Relaxed structures: MgNi4O8

The amount of N in MgNi4O8 was varied, by putting it in place of one O atom (3-fold site) in cells of 52 and 13 atoms. In each cell the atoms and the lattice relaxed.

MgNi4O8 (R-3m), spin-polarized, relaxed in PBEsol (VASP):
{"group": "R-3m", "cell": {"a": 5.647, "c": 14.585}, "sites": [["Mg", "3b", 0, 0, 0.5], ["Ni", "3a", 0, 0, 0], ["Ni", "9e", 0, 0.5, 0], ["O", "6c", 0, 0, 0.2688], ["O", "18h", 0.0204, 0.5102, 0.2652]]}

N substituting for O (3-fold site) in MgNi4O8 (R-3m), 3.12% N, spin-polarized, relaxed in PBEsol (VASP):
{"group": "R3m", "cell": {"a": 11.277, "c": 14.596}, "sites": [["Mg", "3a", 0, 0, 0.5002], ["Mg", "9b", 0.1682, 0.3365, 0.8334], ["N", "3a", 0, 0, 0.2698], ["Ni", "3a", 0, 0, 0.9988], ["Ni", "9b", 0.0001, 0.5, 0.0003], ["Ni", "9b", 0.0834, 0.1668, 0.667], ["Ni", "9b", 0.1653, 0.0826, 0.3334], ["Ni", "18c", 0.0002, 0.2498, 0.9995], ["O", "3a", 0, 0, 0.7319], ["O", "9b", 0.0014, 0.5007, 0.2681], ["O", "9b", 0.007, 0.5035, 0.7325], ["O", "9b", 0.078, 0.1561, 0.4015], ["O", "9b", 0.0885, 0.1769, 0.9309], ["O", "9b", 0.1569, 0.0784, 0.5992], ["O", "9b", 0.1758, 0.0879, 0.067], ["O", "18c", 0.0101, 0.2555, 0.7347], ["O", "18c", 0.0882, 0.4119, 0.9323]]}

N substituting for O (3-fold site) in MgNi4O8 (R-3m), 12.5% N, spin-polarized, relaxed in PBEsol (VASP):
{"group": "R3m", "cell": {"a": 5.603, "c": 14.632}, "sites": [["Mg", "3a", 0, 0, 0.5001], ["N", "3a", 0, 0, 0.2674], ["Ni", "3a", 0, 0, 0.9995], ["Ni", "9b", 0.0014, 0.5007, 0.9997], ["O", "3a", 0, 0, 0.736], ["O", "9b", 0.015, 0.5075, 0.266], ["O", "9b", 0.1748, 0.3496, 0.0667]]}
